Crystal record: Na5AuBr3Cl (Cm)

Na5AuBr3Cl was modelled from K5AuCl4 (C2/m) by replacing K by Na, then replacing 75% of the Cl by Br in an ordered pattern.

The geometry is from HSE06 (VASP, 450 eV cutoff) under symmetry constraints. Values from r2SCAN (VASP) and the machine-learned potential PET-MAD-S 1.6 follow a separate relaxation.

Computing times, on virtual CPUs of a shared Intel Xeon server
Method | k-points | One run
HSE06 (VASP) | 3×3×3 | 5.3 min on 8 CPUs
r2SCAN (VASP) | 6×6×6 | 5.8 min on 2 CPUs
SCAN (VASP) | 6×6×6 | 9.1 min on 2 CPUs
DSH (VASP) | 3×3×3 | 2.8 min on 12 CPUs
PET-MAD-S 1.6 | n/a | under 1 s on 1 CPU
One run is the wall time to compute the 10-atom cell from scratch, at fixed geometry with those k-points, plus any analysis of its bands, orbitals and charges, which differs between methods. One run of DSH (VASP) leaves out the run for its permittivity. Semilocal runs correct the energies, forces and stresses of HSE06 (VASP) for a coarse k-mesh, and a single run's time leaves them out.

The formation energy's elemental references include the Br2 molecule. The HSE06 k-mesh is coarse, which can put its gap about 0.1 eV off.

{"space_group": "Cm (No. 8)", "abc_angstrom": [13.98, 4.169, 10.367], "angles": [90, 119.65, 90], "sites": [["Br", "2a", 0.7982, 0, 0.7028], ["Br", "2a", 0.2009, 0, 0.2958], ["Br", "2a", 0.5992, 0, 0.9024], ["Cl", "2a", 0.4003, 0, 0.098], ["Na", "2a", 0.9955, 0, 0.0043], ["Na", "2a", 0.8042, 0, 0.1918], ["Na", "2a", 0.206, 0, 0.8134], ["Na", "2a", 0.5984, 0, 0.3876], ["Na", "2a", 0.3955, 0, 0.6028], ["Au", "2a", 0.0017, 0, 0.5011]]}

At 0 K, PET-MAD-S 1.6 finds no imaginary vibration in a supercell of 80 atoms.

Property | HSE06 | r2SCAN | PET-MAD-S 1.6
Band gap (eV) | 3.35 | 3.29 | n/a
Formation energy (eV/atom) | −1.434 | −1.577 | −1.570
Volume per atom (Å³) | 26.26 | 25.29 | 25.42
Bulk modulus (GPa) | n/a | n/a | 22
Harmonic-mean electron mass (m_e) | n/a | 0.641 | n/a

In HSE06 the gap is nearly direct. The hybrid DSH in the program VASP disagrees on the band gap, giving 4.57 eV.